Relaxed structures: HgCd2SeTe2

Films of HgCd2SeTe2 with (100) faces were cut to different thicknesses. Each has the bulk's composition, and bare surfaces. Indices refer to the conventional cell of the ordered crystal (I-4m2). The in-plane lattice was held at the bulk's, and all atoms relaxed.

The (100) surface of HgCd2SeTe2 (I-4m2), 4.6 Å film, relaxed in PBE (Quantum ESPRESSO):
12
Lattice="4.6065 0 0 0 19.4186 0 0 0 15.3005" pbc="T T F"
Te 0 1.785 6.064
Te 0 8.375 6.089
Se 0 14.819 6.646
Cd 2.303 3.04 7.086
Hg 2.303 9.517 7.266
Cd 2.303 15.865 7.511
Cd 0 6.156 7.789
Hg 0 19.227 8.035
Cd 0 12.749 8.214
Se 2.303 5.11 8.654
Te 2.303 11.494 9.236
Te 2.303 18.084 9.212

The (100) surface of HgCd2SeTe2 (I-4m2), 6.9 Å film, relaxed in PBE (Quantum ESPRESSO):
18
Lattice="4.6065 0 0 0 19.4186 0 0 0 17.6009" pbc="T T F"
Te 0 1.739 6.257
Te 0 7.945 6.262
Se 0 14.606 6.453
Cd 2.303 3.139 7.002
Hg 2.303 9.374 6.98
Cd 2.303 15.826 6.982
Hg 0 0.398 8.8
Se 2.303 5.081 8.8
Cd 0 6.616 8.8
Te 2.303 11.545 8.8
Cd 0 13.302 8.8
Te 2.303 18.002 8.8
Cd 2.303 3.139 10.599
Hg 2.303 9.374 10.621
Cd 2.303 15.826 10.619
Se 0 14.606 11.148
Te 0 1.739 11.344
Te 0 7.945 11.339

The (100) surface of HgCd2SeTe2 (I-4m2), 9.2 Å film, relaxed in PBE (Quantum ESPRESSO):
24
Lattice="4.6065 0 0 0 19.4186 0 0 0 19.9014" pbc="T T F"
Te 0 1.983 6.211
Te 0 7.91 6.317
Se 0 14.525 6.305
Cd 2.303 15.683 6.95
Hg 2.303 9.292 7.16
Cd 2.303 3.206 7.267
Hg 0 0.174 8.371
Cd 0 13.107 8.548
Te 2.303 17.89 8.707
Cd 0 6.523 8.786
Te 2.303 11.45 8.953
Se 2.303 5.058 9.122
Se 0 14.768 10.78
Te 0 1.74 10.949
Cd 2.303 16.233 11.115
Te 0 8.181 11.194
Cd 2.303 3.398 11.353
Hg 2.303 9.883 11.53
Cd 0 12.915 12.634
Hg 0 19.002 12.742
Cd 0 5.973 12.952
Se 2.303 4.816 13.597
Te 2.303 17.619 13.585
Te 2.303 11.693 13.69
